Computed properties of Sc4InAlN6 (Amm2)

The starting structure is that of ScN (Fm-3m), with 1/6 of the Sc replaced by Al and 1/6 of the Sc replaced by In in one ordered arrangement.

The geometry is from HSE06 (our DFT code, 420 eV cutoff) under symmetry constraints. Values from r2SCAN (our DFT code) and the machine-learned potential PET-OMat-S follow a separate relaxation.

Computing times, on virtual CPUs of a shared AMD EPYC server
Method | k-points | One run
HSE06 (our DFT code) | 6×6×6 | 72 s on 4 CPUs
HSE06 (VASP) | 4×4×4 | not given
r2SCAN (our DFT code) | 6×6×6 | 62 s on 1 CPU
r2SCAN+rVV10 (VASP) | 6×6×6 | not given
TM (VASP) | 6×6×6 | not given
DSH (our DFT code) | 3×3×3 | 51 s on 1 CPU
PET-OMat-S | n/a | under 1 s on 1 CPU
One run is the wall time to compute the 12-atom cell from scratch, at fixed geometry with those k-points, plus any analysis of its bands, orbitals and charges, which differs between methods. One run of DSH (our DFT code) leaves out the run for its permittivity. Semilocal runs correct the energies, forces and stresses of HSE06 (VASP) for a coarse k-mesh, and a single run's time leaves them out.

The crystal is orthorhombic (Amm2). Its primitive cell in POSCAR format:
Sc4InAlN6
1.0
4.4768 0 0
0 2.2345 6.6471
0 -2.2345 6.6471
N Al Sc In
6 1 4 1
Direct
0.5 0.3317 0.3317
0 0.8464 0.8464
0.5 0.6676 0.6676
0 0.4961 0.4961
0 0.1552 0.1552
0.5 0.0006 0.0006
0 0.9991 0.9991
0.5 0.5006 0.5006
0 0.3366 0.3366
0.5 0.1638 0.1638
0.5 0.8363 0.8363
0 0.666 0.666

At 0 K, PBEsol in our DFT code finds it unstable, with imaginary vibration at the zone centre (down to 86i cm⁻¹).

Property | HSE06 | r2SCAN | PET-OMat-S
Band gap (eV) | 1.68 | 1.06 | n/a
Formation energy (eV/atom) | −1.479 | −1.592 | −1.386
Volume per atom (Å³) | 11.08 | 11.16 | 11.37
Harmonic-mean electron mass (m_e) | n/a | 0.361 | n/a
Highest TO phonon at Γ (cm⁻¹) | n/a | n/a | 618

In HSE06 the gap is indirect; the valence edge is mainly N p; the conduction edge is mainly Sc d. Local-orbital PBEsol in the program SIESTA disagrees on the band gap, giving 0.57 eV. WC in the program Quantum ESPRESSO disagrees on the band gap, giving 0.59 eV.